Relaxed structures: Bi2Sb4Te9

Sheets with different numbers of layers were taken from layered Bi2Sb4Te9, stacked as in the bulk. Each sheet stands free in vacuum, and its atoms and in-plane lattice relaxed.

Bi2Sb4Te9 (Cm), relaxed in PBE+D3(BJ):
{"group": "Cm", "cell": {"a": 20.179, "b": 4.309, "c": 14.121, "beta": 128.08}, "sites": [["Bi", "2a", 0.1982, 0, 0.199], ["Bi", "2a", 0.3667, 0.5, 0.5345], ["Sb", "2a", 0.0321, 0.5, 0.8677], ["Sb", "2a", 0.1338, 0, 0.4683], ["Sb", "2a", 0.3003, 0.5, 0.7996], ["Sb", "2a", 0.4678, 0, 0.1316], ["Te", "2a", 0.0562, 0, 0.7432], ["Te", "2a", 0.114, 0.5, 0.5982], ["Te", "2a", 0.1644, 0.5, 0.3353], ["Te", "2a", 0.2178, 0.5, 0.0638], ["Te", "2a", 0.2819, 0, 0.9299], ["Te", "2a", 0.332, 0, 0.6684], ["Te", "2a", 0.3893, 0, 0.4021], ["Te", "2a", 0.4475, 0.5, 0.2609], ["Te", "2a", 0.4979, 0.5, 0.9975]]}

A sheet of Bi2Sb4Te9 (Cm), 1 layer, relaxed in r2SCAN+D3(BJ):
15
Lattice="4.2945 0 0 -2.1473 11.181 0 0 0 20.4743" pbc="T T F"
Te 0 2.479 6.53
Te 2.147 6.209 6.504
Te 0 9.939 6.509
Sb 2.147 1.226 8.207
Sb 0 4.98 8.186
Sb 2.147 8.69 8.178
Te 2.147 3.729 10.158
Te 0 7.466 10.156
Te 2.147 11.161 10.176
Bi 0 2.473 12.218
Bi 2.147 6.225 12.225
Sb 0 9.957 12.205
Te 2.147 1.159 13.943
Te 2.147 8.781 13.907
Te 0 4.972 13.987

A sheet of Bi2Sb4Te9 (Cm), 1 layer, relaxed in PBE+D3(BJ):
15
Lattice="4.272 0 0 -2.136 11.1206 0 0 0 20.4743" pbc="T T F"
Te 0 2.466 6.521
Te 2.136 6.175 6.491
Te 0 9.887 6.495
Sb 2.136 1.22 8.217
Sb 0 4.952 8.196
Sb 2.136 8.643 8.183
Te 2.136 3.71 10.154
Te 0 7.431 10.157
Te 2.136 11.097 10.176
Bi 0 2.46 12.217
Bi 2.136 6.192 12.221
Sb 0 9.899 12.183
Te 2.136 8.738 13.916
Te 2.136 1.15 13.958
Te 0 4.945 14.007

A sheet of Bi2Sb4Te9 (Cm), 2 layers, relaxed in r2SCAN+D3(BJ):
30
Lattice="4.3031 0 0 -2.1516 11.1991 0 0 0 30.481" pbc="T T F"
Te 0 2.49 6.326
Te 2.152 6.227 6.297
Te 0 9.964 6.302
Sb 2.152 1.24 7.995
Sb 0 5.002 7.974
Sb 2.152 8.717 7.964
Te 2.152 3.742 9.941
Te 0 7.488 9.942
Te 2.152 11.181 9.964
Bi 0 2.485 11.99
Bi 2.152 6.245 11.998
Sb 0 9.983 11.982
Te 2.152 1.176 13.722
Te 2.152 8.797 13.69
Te 0 4.984 13.761
Te 0 7.468 16.723
Te 2.152 3.708 16.754
Te 2.152 11.192 16.752
Sb 0 2.46 18.442
Sb 2.152 6.224 18.406
Sb 0 9.938 18.42
Te 2.152 1.219 20.402
Te 0 4.979 20.375
Te 2.152 8.709 20.378
Sb 0 0.006 22.425
Bi 2.152 3.712 22.433
Bi 0 7.466 22.447
Te 0 10.032 24.122
Te 0 2.398 24.153
Te 2.152 6.215 24.203

A sheet of Bi2Sb4Te9 (Cm), 2 layers, relaxed in PBE+D3(BJ):
30
Lattice="4.2878 0 0 -2.1439 11.1559 0 0 0 30.481" pbc="T T F"
Te 0 2.477 6.495
Te 2.144 6.2 6.457
Te 0 9.925 6.461
Sb 2.144 8.68 8.138
Sb 2.144 1.231 8.179
Sb 0 4.98 8.155
Te 2.144 3.725 10.104
Te 0 7.463 10.112
Te 2.144 11.125 10.137
Bi 0 2.471 12.15
Sb 0 9.935 12.137
Bi 2.144 6.219 12.156
Te 2.144 1.175 13.907
Te 0 4.959 13.945
Te 2.144 8.754 13.874
Te 0 7.448 16.535
Te 2.144 3.693 16.573
Te 2.144 11.153 16.577
Sb 2.144 6.202 18.242
Sb 0 2.457 18.287
Sb 0 9.902 18.263
Te 2.144 1.216 20.232
Te 0 4.969 20.197
Te 2.144 8.681 20.211
Sb 0 0.003 22.231
Bi 2.144 3.702 22.259
Bi 0 7.441 22.275
Te 0 2.389 23.99
Te 0 10.002 23.956
Te 2.144 6.193 24.05
